Relaxed structures: TiCu2In

In TiCu2In, every Ti atom was replaced by Sc or Hf. Each began in the structure of TiCu2In, and the atoms and the lattice relaxed within its symmetry.

ScCu2In (Fm-3m), relaxed in PBEsol (Quantum ESPRESSO):
{"group": "Fm-3m", "cell": {"a": 6.301}, "sites": [["Cu", "8c", 0.25, 0.25, 0.25], ["In", "4a", 0, 0, 0], ["Sc", "4b", 0, 0, 0.5]]}

ScCu2In (Fm-3m), held on the lattice of TiCu2In, relaxed in PBEsol (Quantum ESPRESSO):
{"group": "Fm-3m", "cell": {"a": 6.152}, "sites": [["Cu", "8c", 0.25, 0.25, 0.25], ["In", "4a", 0, 0, 0], ["Sc", "4b", 0, 0, 0.5]]}

ScCu2In (Fm-3m), held on the lattice of TiCu2In, relaxed in LDA (VASP):
{"group": "Fm-3m", "cell": {"a": 6.1}, "sites": [["Cu", "8c", 0.25, 0.25, 0.25], ["In", "4a", 0, 0, 0], ["Sc", "4b", 0, 0, 0.5]]}
